Relaxed structures: HfWSi2C4

In HfWSi2C4, a fraction x of the Hf atoms was replaced by Ta. Every composition used one cell of 16 atoms with 2 of these sites, and the atoms and the lattice relaxed.

HfWSi2C4 (Cm), relaxed in PBEsol (VASP):
{"group": "Cm", "cell": {"a": 5.528, "b": 3.19, "c": 11.031, "beta": 90.1}, "sites": [["C", "2a", 0.1665, 0.5, 0.7512], ["C", "2a", 0.3325, 0, 0.5266], ["C", "2a", 0.3343, 0, 0.9758], ["C", "2a", 0.4997, 0.5, 0.2346], ["Hf", "2a", 0.3332, 0, 0.3243], ["Si", "2a", 0.166, 0.5, 0.5751], ["Si", "2a", 0.3334, 0, 0.8015], ["W", "2a", 0.001, 0, 0.0589]]}

TaWSi2C4 (Cm), relaxed in PBEsol (VASP):
{"group": "Cm", "cell": {"a": 5.436, "b": 3.138, "c": 11.037, "beta": 90.01}, "sites": [["C", "2a", 0.0001, 0, 0.2449], ["C", "2a", 0.1668, 0.5, 0.7472], ["C", "2a", 0.3332, 0, 0.9718], ["C", "2a", 0.3333, 0, 0.5206], ["Si", "2a", 0.1667, 0.5, 0.573], ["Si", "2a", 0.3335, 0, 0.8006], ["Ta", "2a", 0.3334, 0, 0.326], ["W", "2a", 0.4998, 0.5, 0.0638]]}
